Relaxed structures: CuCrO4

A uniaxial stress strained CuCrO4 along [100]. Positive strain is tensile. The atoms and the rest of the lattice relaxed, so that the only stress is the imposed one.

CuCrO4 (Cmcm), spin-polarized, unstable to distortion according to a learned potential, relaxed in r2SCAN (VASP) (doubtful: this method may have relaxed the cell to another structure than the given one):
{"group": "Cmcm", "cell": {"a": 5.51, "b": 8.069, "c": 6.27}, "sites": [["Cr", "4c", 0, 0.3561, 0.75], ["Cu", "4a", 0, 0, 0], ["O", "8f", 0, 0.2383, 0.5364], ["O", "8g", 0.2454, 0.0254, 0.25]]}

CuCrO4 (Cmcm), -0.8% uniaxial strain along [100], spin-polarized, relaxed in r2SCAN (VASP) (doubtful: this method may have relaxed the cell to another structure than the given one):
{"group": "Cmcm", "cell": {"a": 5.465, "b": 8.095, "c": 6.293}, "sites": [["Cr", "4c", 0, 0.3551, 0.75], ["Cu", "4a", 0, 0, 0], ["O", "8f", 0, 0.238, 0.5371], ["O", "8g", 0.2444, 0.0259, 0.25]]}

CuCrO4 (Cmcm), -0.8% uniaxial strain along [100], spin-polarized, relaxed in PBEsol (GPAW) (doubtful: this method may have relaxed the cell to another structure than the given one):
{"group": "Cmcm", "cell": {"a": 5.422, "b": 8.143, "c": 6.274}, "sites": [["Cr", "4c", 0, 0.355, 0.75], ["Cu", "4a", 0, 0, 0], ["O", "8f", 0, 0.2398, 0.5383], ["O", "8g", 0.243, 0.0269, 0.25]]}

CuCrO4 (Cmcm), +0.8% uniaxial strain along [100], spin-polarized, relaxed in r2SCAN (VASP) (doubtful: this method may have relaxed the cell to another structure than the given one):
{"group": "Cmcm", "cell": {"a": 5.553, "b": 8.045, "c": 6.248}, "sites": [["Cr", "4c", 0, 0.357, 0.75], ["Cu", "4a", 0, 0, 0], ["O", "8f", 0, 0.2386, 0.5358], ["O", "8g", 0.2465, 0.0249, 0.25]]}

CuCrO4 (Cmcm), +0.8% uniaxial strain along [100], spin-polarized, relaxed in PBEsol (GPAW) (doubtful: this method may have relaxed the cell to another structure than the given one):
{"group": "Cmcm", "cell": {"a": 5.509, "b": 8.092, "c": 6.22}, "sites": [["Cr", "4c", 0, 0.3571, 0.75], ["Cu", "4a", 0, 0, 0], ["O", "8f", 0, 0.2409, 0.5366], ["O", "8g", 0.2447, 0.0257, 0.25]]}

CuCrO4 (Cmcm), +1.6% uniaxial strain along [100], spin-polarized, relaxed in r2SCAN (VASP) (doubtful: this method may have relaxed the cell to another structure than the given one):
{"group": "Cmcm", "cell": {"a": 5.597, "b": 8.019, "c": 6.232}, "sites": [["Cr", "4c", 0, 0.3577, 0.75], ["Cu", "4a", 0, 0, 0], ["O", "8f", 0, 0.2388, 0.5353], ["O", "8g", 0.2477, 0.0245, 0.25]]}

CuCrO4 (Cmcm), +1.6% uniaxial strain along [100], spin-polarized, relaxed in PBEsol (GPAW) (doubtful: this method may have relaxed the cell to another structure than the given one):
{"group": "Cmcm", "cell": {"a": 5.553, "b": 8.068, "c": 6.194}, "sites": [["Cr", "4c", 0, 0.3581, 0.75], ["Cu", "4a", 0, 0, 0], ["O", "8f", 0, 0.2414, 0.5358], ["O", "8g", 0.2456, 0.0252, 0.25]]}

CuCrO4 (Cmcm), +1.6% uniaxial strain along [100], other dimensions held, spin-polarized, relaxed in r2SCAN (VASP) (doubtful: this method may have relaxed the cell to another structure than the given one):
{"group": "Cmcm", "cell": {"a": 5.597, "b": 8.071, "c": 6.268}, "sites": [["Cr", "4c", 0, 0.3559, 0.75], ["Cu", "4a", 0, 0, 0], ["O", "8f", 0, 0.2371, 0.537], ["O", "8g", 0.2481, 0.0267, 0.25]]}

CuCrO4 (Cmcm), +1.6% uniaxial strain along [100], other dimensions held, spin-polarized, relaxed in PBEsol (GPAW) (doubtful: this method may have relaxed the cell to another structure than the given one):
{"group": "Cmcm", "cell": {"a": 5.553, "b": 8.118, "c": 6.247}, "sites": [["Cr", "4c", 0, 0.3563, 0.75], ["Cu", "4a", 0, 0, 0], ["O", "8f", 0, 0.2397, 0.538], ["O", "8g", 0.2455, 0.0276, 0.25]]}
